Trigonal PbSrZr2O6 from first principles

This crystal was derived from BaCaTi2O6 (R3m; itself made from BaTiO3 by substitution) by replacing Ba by Pb, then replacing Ti by Zr, then replacing Ca by Sr.

Structure relaxed by PBEsol in the program VASP. Relaxed separately: the machine-learned potential SevenNet-0.

Computing times, on virtual CPUs of a shared server
Method | k-points | One run
PBEsol (VASP) | 5×5×5 | 2.4 min on 1 CPU
SevenNet-0 | n/a | under 1 s on 1 CPU
One run is the wall time to compute the 10-atom cell from scratch, at fixed geometry with those k-points, plus any analysis of its bands, orbitals and charges, which differs between methods.

A machine-learned potential finds that this structure, once disturbed, distorts and gains at least 19 meV per atom. Spin-orbit coupling is left out of the properties listed below, though the crystal holds Pb.

The crystal is trigonal, R3m (No. 160, hexagonal axes), with a = 5.850 Å, c = 14.541 Å. Its sites are O 9b (0.1724, 0.3449, 0.3224), 9b (0.3171, 0.1585, 0.1532); Sr 3a (0, 0, 0.5160); Zr 3a (0, 0, 0.2529), 3a (0, 0, 0.7493); Pb 3a (0, 0, 0.0261). Sr has 3 O at 2.61 Å; Zr has 6 O at 2.02 to 2.16 Å; Pb has 3 O at 2.45 Å.

Band gap (eV): PBEsol gives 3.57
Formation energy (eV/atom): PBEsol gives −2.967, SevenNet-0 gives −2.846
Volume per atom (Å³): PBEsol gives 14.37, SevenNet-0 gives 15.08
Harmonic-mean hole mass (m_e): PBEsol gives 1.51

In PBEsol the gap is indirect; the valence edge is mainly O p; the conduction edge is mainly Pb p and Zr d.

At 0 K, SevenNet-0 finds it unstable, with imaginary vibration at the zone centre (down to 131i cm⁻¹).